Relaxed structures: IrCo4

Films of IrCo4 were cut with (001) or (101) faces. Each has the bulk's composition, and bare surfaces. Indices refer to the conventional cell of the ordered crystal (I4/mmm). On the cubic axes of the simpler crystal in which Co and Ir aren't told apart, (001) is of the type {100} and (101) is of the type {551}. The in-plane lattice was held at the bulk's, and all atoms relaxed.

The (001) surface of IrCo4 (I4/mmm), 8.5 Å film, spin-polarized, relaxed in PBEsol:
5
Lattice="2.5612 0 0 0 2.5612 0 0 0 19.9179" pbc="T T F"
Co 0 0 6.555
Co 1.281 1.281 8.101
Ir 0 0 9.959
Co 1.281 1.281 11.817
Co 0 0 13.363

The (101) surface of IrCo4 (I4/mmm), 7.6 Å film, spin-polarized, relaxed in PBEsol:
15
Lattice="8.7376 0 0 -0.3754 2.5335 0 0 0 20.0584" pbc="T T F"
Co 6.586 2.27 6.681
Co 3.386 1.796 7.17
Ir 0.027 1.299 7.453
Co 5.327 0.789 8.009
Co 2.147 0.318 8.507
Co 6.976 2.328 8.996
Co 3.741 1.849 9.545
Ir 0.375 1.35 10.029
Co 5.747 0.852 10.514
Co 2.513 0.372 11.063
Co 7.341 2.382 11.551
Co 4.162 1.911 12.05
Ir 0.723 1.402 12.606
Co 6.102 0.904 12.888
Co 2.902 0.43 13.378
